Computed properties of Hg3CSe (Pmmm)

Hg3CSe was modelled from Cd3CTe (Cmme; itself made from Cd3As2 by substitution) by replacing Te by Se, then replacing Cd by Mg, then replacing Mg by Hg.

Method
Structure relaxed by PBE in the program GPAW. Relaxed separately: the machine-learned potential SevenNet-l3i5.

Computing times, on virtual CPUs of a shared server
Method | k-points | One run
PBE (GPAW) | 8×7×5 | 2.7 min on 2 CPUs
LAK (VASP) | 8×7×5 | not given
SevenNet-l3i5 | n/a | under 1 s on 1 CPU
One run is the wall time to compute the 5-atom cell from scratch, at fixed geometry with those k-points, plus any analysis of its bands, orbitals and charges, which differs between methods.

A machine-learned potential finds that this structure, once disturbed, distorts and gains at least 253 meV per atom. The density of states is a broadened average over interpolated bands, and can be 20% or more from the value at the Fermi level itself. The formation energy's elemental references include diamond-cubic C.

Structure
The crystal is orthorhombic, Pmmm (No. 47), with a = 3.932 Å, b = 4.173 Å, c = 7.181 Å. Its sites are C 1a (0, 0, 0); Hg 1e (0, 1/2, 0), 2s (1/2, 0, 0.244); Se 1h (1/2, 1/2, 1/2).

Properties
Property | Method and value
Formation energy (eV/atom) | PBE gives 0.774, SevenNet-l3i5 gives 0.755
Volume per atom (Å³) | PBE gives 23.57, SevenNet-l3i5 gives 23.53
Density of states at E_F (states/eV per atom) | PBE gives 0.24
Highest phonon at Γ (cm⁻¹) | SevenNet-l3i5 gives 703

It has no band gap in PBE.

Stability
At 0 K, local-orbital revPBE in the program SIESTA finds it unstable, with imaginary vibration at the zone centre (down to 269i cm⁻¹). In PBE it is unstable against its elements.